Relaxed structures: CdZn5S3Se3

In CdZn5S3Se3, every Cd atom was replaced by Sn, Hg or Pb. Each began in the structure of CdZn5S3Se3, and the atoms and the lattice relaxed within its symmetry.

PbZn5S3Se3 (P3m1), held on the lattice of CdZn5S3Se3, relaxed in PBE (GPAW):
{"group": "P3m1", "cell": {"a": 4.002, "c": 19.678}, "sites": [["Pb", "1b", "1/3", "2/3", 0.6721], ["S", "1a", 0, 0, 0.1303], ["S", "1a", 0, 0, 0.599], ["S", "1b", "1/3", "2/3", 0.8208], ["Se", "1b", "1/3", "2/3", 0.2836], ["Se", "1c", "2/3", "1/3", 0.4447], ["Se", "1c", "2/3", "1/3", 0.9746], ["Zn", "1a", 0, 0, 0.0122], ["Zn", "1a", 0, 0, 0.4815], ["Zn", "1b", "1/3", "2/3", 0.1595], ["Zn", "1c", "2/3", "1/3", 0.321], ["Zn", "1c", "2/3", "1/3", 0.8509]]}
